Relaxed structures: GaAs

Biaxial strain was applied to GaAs in the (110) plane. Positive strain is tensile. The atoms and the rest of the lattice relaxed, so that the only stress is the imposed one.

GaAs (F-43m), -1% biaxial strain in the (110) plane, relaxed in r2SCAN (VASP):
{"group": "Imm2", "cell": {"a": 3.967, "b": 4.029, "c": 5.611}, "sites": [["As", "2b", 0, 0.5, 0.7511], ["Ga", "2a", 0, 0, 0.9989]]}

GaAs (F-43m), -1% biaxial strain in the (110) plane, relaxed in PBEsol+D3 (SIESTA):
{"group": "Imm2", "cell": {"a": 3.965, "b": 4.028, "c": 5.607}, "sites": [["As", "2b", 0, 0.5, 0.7512], ["Ga", "2a", 0, 0, 0.9988]]}

GaAs (F-43m), +1% biaxial strain in the (110) plane, relaxed in r2SCAN (VASP):
{"group": "Imm2", "cell": {"a": 3.988, "b": 4.047, "c": 5.724}, "sites": [["As", "2b", 0, 0.5, 0.2491], ["Ga", "2a", 0, 0, 0.0009]]}

GaAs (F-43m), +1% biaxial strain in the (110) plane, relaxed in PBEsol+D3 (SIESTA):
{"group": "Imm2", "cell": {"a": 3.982, "b": 4.045, "c": 5.72}, "sites": [["As", "2b", 0, 0.5, 0.7511], ["Ga", "2a", 0, 0, 0.9989]]}

GaAs (F-43m), +2% biaxial strain in the (110) plane, relaxed in r2SCAN (VASP):
{"group": "Imm2", "cell": {"a": 3.97, "b": 4.088, "c": 5.781}, "sites": [["As", "2b", 0, 0.5, 0.2483], ["Ga", "2a", 0, 0, 0.0017]]}

GaAs (F-43m), +2% biaxial strain in the (110) plane, relaxed in PBEsol+D3 (SIESTA):
{"group": "Imm2", "cell": {"a": 3.962, "b": 4.085, "c": 5.777}, "sites": [["As", "2b", 0, 0.5, 0.7521], ["Ga", "2a", 0, 0, 0.9979]]}

GaAs (F-43m), +2% biaxial strain in the (110) plane, other dimensions held, relaxed in r2SCAN (VASP):
{"group": "Imm2", "cell": {"a": 4.007, "b": 4.088, "c": 5.781}, "sites": [["As", "2b", 0, 0.5, 0.2489], ["Ga", "2a", 0, 0, 0.0011]]}

GaAs (F-43m), +2% biaxial strain in the (110) plane, other dimensions held, relaxed in PBEsol+D3 (SIESTA):
{"group": "Imm2", "cell": {"a": 4.005, "b": 4.085, "c": 5.777}, "sites": [["As", "2b", 0, 0.5, 0.7513], ["Ga", "2a", 0, 0, 0.9987]]}
